Cu4In3AlO8 (C2/m)

The starting structure is that of CuInO2 (R-3m), with 1/4 of the In replaced by Al in one ordered arrangement.

Method
VASP relaxed the cell in PBEsol, with PBE PAW potentials (O, Al, Cu, In_d), a 520 eV cutoff, Gaussian smearing of 0.02 eV. A copy was also relaxed with the machine-learned potential SevenNet-l3i5.

Computing times, on virtual CPUs of a shared server
Method | k-points | One run
PBEsol (VASP) | 8×8×2 | 4.2 min on 4 CPUs
SevenNet-l3i5 | n/a | under 1 s on 1 CPU
One run is the wall time to compute the 16-atom cell from scratch, at fixed geometry with those k-points, plus any analysis of its bands, orbitals and charges, which differs between methods.

Structure
The crystal is monoclinic (C2/m). Its primitive cell in POSCAR format:
Cu4In3AlO8
1.0
6.0166 -0.0001 0
5.1759 3.0676 0
-1.6151 -0.4426 11.0524
O Al Cu In
8 1 4 3
Direct
0.4107 0.4107 0.6293
0.5917 0.5917 0.843
0.9127 0.9127 0.4201
0.0873 0.0873 0.5799
0.4083 0.4083 0.157
0.5893 0.5893 0.3707
0.9073 0.9073 0.8957
0.0927 0.0927 0.1043
0.5 0.5 0.5
0.7495 0.7495 0.8698
0.2484 0.2484 0.6011
0.7516 0.7516 0.3989
0.2505 0.2505 0.1302
0.9995 0.9995 0.7386
0.0005 0.0005 0.2614
0.5 0.5 0

Al has 6 O at 1.90 to 2.02 Å; In has 6 O at 2.16 to 2.19 Å.

Properties
Property | PBEsol | SevenNet-l3i5
Band gap (eV) | 0.52 | n/a
Formation energy (eV/atom) | −1.390 | −1.343
Volume per atom (Å³) | 12.75 | 13.18
Bulk modulus (GPa) | n/a | 131
Harmonic-mean electron mass (m_e) | 0.509 | n/a

In PBEsol the gap is indirect; the valence edge is mainly Cu d; the conduction edge is mainly Cu d, In s and O s.

Stability
At 0 K, SevenNet-l3i5 finds no imaginary vibration in a supercell of 64 atoms.